Relaxed structures: SnPtS4

Sheets with different numbers of (100) layers were taken from layered SnPtS4, stacked as in the bulk. Indices refer to the conventional cell of the ordered crystal (P2/m). On the hexagonal axes of the simpler crystal in which Sn and Pt aren't told apart, (100) is of the type {0001}. Each sheet stands free in vacuum, and its atoms and in-plane lattice relaxed.

A sheet of SnPtS4 (P2/m), 3 layers, relaxed in PBE+D3(BJ) (VASP):
18
Lattice="6.2386 0 0 0 3.6187 0 0 0 26.4214" pbc="T T F"
S 5.067 1.809 6.459
S 2.221 0 6.572
Sn 0.01 0 7.861
Pt 3.133 1.809 7.876
S 4.044 0 9.158
S 1.178 1.809 9.278
S 5.132 1.809 11.801
S 2.27 0 11.926
Sn 0.068 0 13.211
Pt 3.187 1.809 13.211
S 4.104 0 14.496
S 1.241 1.809 14.621
S 5.195 1.809 17.143
S 2.33 0 17.263
Pt 3.24 1.809 18.546
Sn 0.125 0 18.56
S 4.153 0 19.849
S 1.307 1.809 19.962
